Crystal record: Ta2S5 (Pmmn)

The starting structure is that of V2O5 (Pmn2_1), with O replaced by S and V replaced by Ta.

Structure relaxed by PBEsol in the program GPAW.

Computing times, on virtual CPUs of a shared server
Method | k-points | One run
PBEsol (GPAW) | 2×5×6 | 2.7 min on 8 CPUs
One run is the wall time to compute the 14-atom cell from scratch, at fixed geometry with those k-points, plus any analysis of its bands, orbitals and charges, which differs between methods.

The formation energy's elemental references include the S8 molecule.

The crystal is orthorhombic (Pmmn). Its primitive cell in POSCAR format:
Ta2S5
1.0
14.9979 0 0
0 5.1128 0
0 0 4.622
S Ta
10 4
Direct
0 0.987 0.95
0.5 0.013 0.45
0.1508 0.5298 0.95
0.3492 0.4702 0.45
0.8492 0.5298 0.95
0.6508 0.4702 0.45
0.1827 0.984 0.45
0.3173 0.016 0.95
0.8173 0.984 0.45
0.6827 0.016 0.95
0.1507 0.1076 0.95
0.3493 0.8924 0.45
0.8493 0.1076 0.95
0.6507 0.8924 0.45

Ta has 5 S at 2.16 to 2.54 Å.

Property | PBEsol
Band gap (eV) | 0.08
Formation energy (eV/atom) | −0.681
Volume per atom (Å³) | 25.32

The machine-learned potential SevenNet-l3i5 has no result, as it relaxes the parent to another structure.